Relaxed structures: ZrO2

A uniaxial stress strained ZrO2 along [001]. Positive strain is tensile. The atoms and the rest of the lattice relaxed, so that the only stress is the imposed one.

ZrO2 (P42/nmc), -0.5% uniaxial strain along [001], relaxed in PBE (GPAW):
{"group": "P4_2/nmc", "origin": 2, "cell": {"a": 3.613, "c": 5.24}, "sites": [["O", "4d", 0.25, 0.25, 0.4443], ["Zr", "2b", 0.25, 0.75, 0.75]]}

ZrO2 (P42/nmc), +0.5% uniaxial strain along [001], relaxed in PBE (GPAW):
{"group": "P4_2/nmc", "origin": 2, "cell": {"a": 3.609, "c": 5.293}, "sites": [["O", "4d", 0.25, 0.25, 0.4414], ["Zr", "2b", 0.25, 0.75, 0.75]]}

ZrO2 (P42/nmc), +1% uniaxial strain along [001], relaxed in PBE (GPAW):
{"group": "P4_2/nmc", "origin": 2, "cell": {"a": 3.608, "c": 5.319}, "sites": [["O", "4d", 0.25, 0.25, 0.44], ["Zr", "2b", 0.25, 0.75, 0.75]]}

ZrO2 (P42/nmc), +1% uniaxial strain along [001], other dimensions held, relaxed in PBE (GPAW):
{"group": "P4_2/nmc", "origin": 2, "cell": {"a": 3.611, "c": 5.319}, "sites": [["O", "4d", 0.25, 0.25, 0.4398], ["Zr", "2b", 0.25, 0.75, 0.75]]}
